Trigonal TaTi3Pt2Al6 from first principles

TaTi3Pt2Al6 was derived from Ta2PtAl3 (P63/mmc) by replacing 75% of the Ta by Ti in an ordered pattern.

VASP relaxed the cell in r2SCAN, with PBE PAW potentials (Al, Ti_sv, Ta_pv, Pt), a 450 eV cutoff, Gaussian smearing of 0.1 eV. That geometry also served for PBEsol+SOC (VASP). A copy was also relaxed with PBEsol (VASP).

Computing times, on virtual CPUs of a shared Intel Xeon server
Method | k-points | One run
r2SCAN (VASP) | 7×7×4 | not given
PBEsol (VASP) | 7×7×4 | not given
PBEsol+SOC (VASP) | 7×7×4 | not given
PBEsol+DMFT (w2dynamics) | 8×8×4 | 17 min on 8 CPUs
One run is the wall time to compute the 12-atom cell from scratch, at fixed geometry with those k-points, plus any analysis of its bands, orbitals and charges, which differs between methods. DMFT's k-points and times are for primitive cells, which can have fewer atoms, and one run covers its bands and all the iterations of its loop.

r2SCAN tends to overstate a metal's moments. Optical values are for the mean permittivity over polarisations, from direct transitions, broadened by 0.1 eV or more, and lack excitons, local fields and phonons. They have a k-mesh of their own (10×10×6), which can leave them a few per cent off. Free electrons have Gaussian fillings of 0.2 eV here, and an assumed damping of 0.1 eV. In tests on known metals, the reflectance of orange or red light was typically 5 points off, but up to 30 in coloured ones such as copper and gold. In tests on known crystals, the index and extinction at 193 nm were typically 0.1 off, and at times 0.6. The density of states is a broadened average over interpolated bands, and can be 20% or more from the value at the Fermi level itself. The spins were started parallel, and another order may lie lower.

The crystal is trigonal, P3m1 (No. 156), with a = 5.163 Å, c = 8.077 Å. Its sites are Al 3d (0.3407, 0.1704, 0.252), 3d (0.1707, 0.3414, 0.748); Ti 1b (1/3, 2/3, 0.072), 1c (2/3, 1/3, 0.932), 1c (2/3, 1/3, 0.567); Ta 1b (1/3, 2/3, 0.428); Pt 1a (0, 0, 0.001), 1a (0, 0, 0.501).

Its r2SCAN energy of mixing from Ta2PtAl3 and Ti2PtAl3 in the P63/mmc structure is +17 meV/atom.

Formation energy (eV/atom): r2SCAN gives −0.742, PBEsol gives −0.654
Spin moment per atom (μB): r2SCAN gives 0.21, PBEsol gives 0.03, PBEsol+SOC gives 0.09
Volume per atom (Å³): r2SCAN gives 15.54, PBEsol gives 15.34
Reflectance at 589 nm (%): r2SCAN gives 53.8, PBEsol gives 55.7
Refractive index at 589 nm: r2SCAN gives 3.25, PBEsol gives 3.04
Extinction coefficient at 193 nm: r2SCAN gives 2.45, PBEsol gives 2.53
Density of states within 0.4 eV of E_F (states/eV per atom): r2SCAN gives 0.61, PBEsol gives 0.83, PBEsol+SOC gives 0.81

It has no band gap in r2SCAN. Dynamical mean-field theory (PBEsol+DMFT in w2dynamics; U = 3.7 eV and J = 0.57 eV on Ti d) describes the paramagnet at 600 K. Such results depend on U and J. The paramagnet is a Fermi liquid. It has a mass enhancement of 1.3 and no large unscreened d moment.